Relaxed structures: RbCuC2

In RbCuC2, one C atom in 16 was replaced by B, N or Ge. All runs used one cell of 32 atoms, in which the atoms and the lattice relaxed.

RbCuC2 (P42/mmc), relaxed in r2SCAN:
{"group": "P4_2/mmc", "cell": {"a": 4.893, "c": 8.332}, "sites": [["C", "4k", 0.1273, 0.5, 0.5], ["Cu", "2b", 0.5, 0.5, 0], ["Rb", "2e", 0, 0, 0.25]]}

B substituting for C in RbCuC2 (P42/mmc), 1 in 16, spin-polarized, relaxed in PBEsol (doubtful):
32
Lattice="0 9.7745 0 -9.8646 0 0 4.9323 4.8873 8.2144" pbc="T T T"
C -7.428 0.627 0.019
Cu -7.432 2.444 0.03
C -7.428 4.261 0.019
C -7.424 5.514 0.01
Cu -7.42 7.331 0.005
C -7.424 9.148 0.01
Rb -4.947 4.905 2.038
Rb -0.042 4.909 2.047
Rb -4.947 9.757 2.038
Rb -0.042 9.753 2.047
Cu -7.221 2.444 4.107
C -5.416 2.444 4.107
C -4.163 2.444 4.107
Cu -2.372 2.444 4.107
C -0.609 2.444 4.107
B 0.78 2.444 4.107
C -5.589 7.331 4.107
C -4.332 7.331 4.107
Cu -2.494 7.331 4.107
C -0.657 7.331 4.107
C 0.6 7.331 4.107
Cu 2.438 7.331 4.107
Rb -4.947 4.905 6.176
Rb -0.042 4.909 6.167
Rb -4.947 9.757 6.176
Rb -0.042 9.753 6.167
C 2.441 5.514 8.204
Cu 2.445 7.331 8.21
C 2.441 9.148 8.204
C 2.436 10.401 8.195
Cu 2.432 12.218 8.184
C 2.436 14.035 8.195

N substituting for C in RbCuC2 (P42/mmc), 1 in 16, relaxed in r2SCAN:
32
Lattice="0 9.7841 0 -9.7002 0 0 4.8501 4.892 8.306" pbc="T T T"
C -7.275 0.624 0.024
C -2.415 0.623 0.011
Cu -7.281 2.446 0.044
Cu -2.408 2.446 0.033
C -7.275 4.269 0.024
C -2.415 4.269 0.011
Rb 0.003 4.978 2.043
Rb 0.003 9.698 2.043
Rb -4.838 4.912 2.095
Rb -4.838 9.764 2.095
C -5.513 2.446 4.153
C -4.259 2.446 4.153
Cu -2.431 2.446 4.153
C -0.619 2.446 4.153
N 0.573 2.446 4.153
Cu 2.377 2.446 4.153
Cu -7.267 7.338 4.153
C -5.464 7.338 4.153
C -4.22 7.338 4.153
Cu -2.417 7.338 4.153
C -0.615 7.338 4.153
C 0.63 7.338 4.153
Rb -4.838 4.912 6.211
Rb -4.838 9.764 6.211
Rb 0.003 4.978 6.263
Rb 0.003 9.698 6.263
C -2.415 10.407 8.295
C 2.426 10.408 8.282
Cu -2.408 12.23 8.273
Cu 2.42 12.23 8.262
C -2.415 14.053 8.295
C 2.426 14.053 8.282

N substituting for C in RbCuC2 (P42/mmc), 1 in 16, relaxed in PBEsol:
32
Lattice="0 9.7668 0 -9.6813 0 0 4.8407 4.8834 8.1919" pbc="T T T"
C -7.264 0.627 0.036
C -2.413 0.627 0.006
Cu -2.407 2.442 0.032
C -7.264 4.257 0.036
C -2.413 4.257 0.006
Cu -7.27 2.442 0.062
Rb -0.008 4.986 2.008
Rb -0.008 9.665 2.008
Rb -4.826 4.904 2.069
Rb -4.826 9.746 2.069
C -5.495 2.442 4.096
C -4.233 2.442 4.096
Cu -2.412 2.442 4.096
C -0.606 2.442 4.096
N 0.593 2.442 4.096
Cu 2.383 2.442 4.096
Cu -7.255 7.325 4.096
C -5.46 7.325 4.096
C -4.209 7.325 4.096
Cu -2.414 7.325 4.096
C -0.62 7.325 4.096
C 0.632 7.325 4.096
Rb -4.826 4.904 6.123
Rb -4.826 9.746 6.123
Rb -0.008 4.986 6.184
Rb -0.008 9.665 6.184
Cu 2.412 12.208 8.13
C -2.413 10.393 8.186
C 2.418 10.394 8.156
Cu -2.407 12.208 8.16
C -2.413 14.024 8.186
C 2.418 14.023 8.156

N substituting for C in RbCuC2 (P42/mmc), 1 in 16, relaxed in r2SCAN+rVV10:
32
Lattice="0 9.7707 0 -9.6883 0 0 4.8442 4.8853 8.0547" pbc="T T T"
C -7.26 0.624 0.02
C -2.407 0.623 0.017
Cu -7.266 2.443 0.041
Cu -2.4 2.443 0.04
C -7.26 4.262 0.02
C -2.407 4.262 0.017
Rb -4.832 4.907 2.028
Rb 0.011 4.96 1.988
Rb -4.832 9.749 2.028
Rb 0.011 9.696 1.988
C -5.53 2.443 4.027
C -4.277 2.443 4.027
Cu -2.451 2.443 4.027
C -0.642 2.443 4.027
N 0.549 2.443 4.027
Cu 2.351 2.443 4.027
Cu -7.252 7.328 4.027
C -5.452 7.328 4.027
C -4.208 7.328 4.027
Cu -2.407 7.328 4.027
C -0.608 7.328 4.027
C 0.637 7.328 4.027
Rb -4.832 4.907 6.026
Rb -4.832 9.749 6.026
Rb 0.011 4.96 6.067
Rb 0.011 9.696 6.067
C -2.407 10.394 8.038
C 2.428 10.394 8.035
Cu -2.4 12.213 8.015
Cu 2.422 12.213 8.014
C -2.407 14.033 8.038
C 2.428 14.032 8.035

Ge substituting for C in RbCuC2 (P42/mmc), 1 in 16, relaxed in r2SCAN:
32
Lattice="0 9.7992 0 -9.8934 0 0.2566 4.7363 4.8996 8.1281" pbc="T T T"
C -7.561 5.518 0.419
Cu -7.562 7.347 0.352
C -7.561 9.177 0.419
C -7.552 0.62 0.536
C -7.552 4.276 0.536
Cu -7.548 2.448 0.64
Rb -0.247 4.976 2.09
Rb -4.796 5.097 2.115
Rb -4.796 9.598 2.115
Rb -0.247 9.718 2.09
Cu -6.966 2.448 3.065
C -5.202 2.448 3.567
C -4.099 2.448 4.145
Ge 1.128 12.247 4.142
C -0.853 7.347 4.219
C 0.396 7.347 4.196
Cu 2.249 7.347 4.164
Cu -2.697 7.347 4.294
C -5.792 7.347 4.376
C -4.542 7.347 4.358
C -0.556 12.247 4.507
Cu -2.341 12.247 4.584
Rb -5.214 4.736 6.219
Rb -5.214 9.959 6.219
Rb -0.469 5.021 6.35
Rb -0.469 9.674 6.35
C 2.24 5.52 8.01
Cu 2.253 7.347 7.993
C 2.24 9.175 8.01
C 2.218 10.421 8.01
Cu 2.197 12.247 7.983
C 2.218 14.073 8.01

Ge substituting for C in RbCuC2 (P42/mmc), 1 in 16, relaxed in PBEsol:
32
Lattice="0 9.7802 0 -9.841 0 0.1913 4.7653 4.8901 8.1425" pbc="T T T"
Cu -7.459 7.333 0.175
C -7.465 5.51 0.294
C -7.465 9.156 0.294
C -7.46 0.621 0.454
C -7.46 4.265 0.454
Cu -7.463 2.443 0.584
Rb -0.182 5.123 1.993
Rb -0.182 9.543 1.993
Rb -4.773 5.026 2.111
Rb -4.773 9.64 2.111
Cu -7.011 2.443 3.036
C -5.297 2.443 3.653
Ge 0.833 2.443 3.816
Cu -2.607 7.333 4.238
C -0.777 7.333 4.202
C 0.478 7.333 4.195
Cu 2.314 7.333 4.174
C -5.693 7.333 4.313
C -4.437 7.333 4.282
C -4.201 12.223 4.263
Cu -2.453 12.223 4.741
C -0.664 12.223 4.67
Rb -5.098 4.793 6.208
Rb -5.098 9.873 6.208
Rb -0.351 5 6.309
Rb -0.351 9.666 6.309
C 2.299 5.513 8.032
Cu 2.317 7.333 8.011
C 2.299 9.153 8.032
C 2.271 10.406 8.04
Cu 2.247 12.223 8.029
C 2.271 14.041 8.04

Ge substituting for C in RbCuC2 (P42/mmc), 1 in 16, relaxed in r2SCAN+rVV10:
32
Lattice="0 9.7873 0 -9.8346 0 0.4335 4.5499 4.8937 7.6275" pbc="T T T"
C -7.565 5.513 0.649
Cu -7.562 7.339 0.632
C -7.565 9.164 0.649
C -7.571 0.622 0.721
C -7.571 4.268 0.721
Cu -7.572 2.445 0.791
Rb -0.285 4.863 2.047
Rb -0.285 9.814 2.047
Rb -4.724 5.101 2.075
Rb -4.724 9.576 2.075
Cu -6.988 2.445 3.203
C -5.17 2.445 3.471
C -3.977 2.445 3.831
Cu 2.126 7.339 3.923
C -0.964 7.338 3.996
C 0.284 7.339 3.965
Cu -2.791 7.339 4.138
Cu -2.183 12.232 4.118
C -5.868 7.338 4.291
C -4.619 7.338 4.263
C -0.396 12.232 4.254
Ge 1.333 12.232 4.531
Rb -5.345 4.669 5.972
Rb -5.345 10.008 5.972
Rb -0.749 5.047 6.055
Rb -0.749 9.63 6.055
Cu 1.922 12.232 7.185
C 1.996 10.409 7.414
C 1.996 14.056 7.414
C 2.05 5.513 7.483
Cu 2.079 7.339 7.489
C 2.05 9.164 7.483
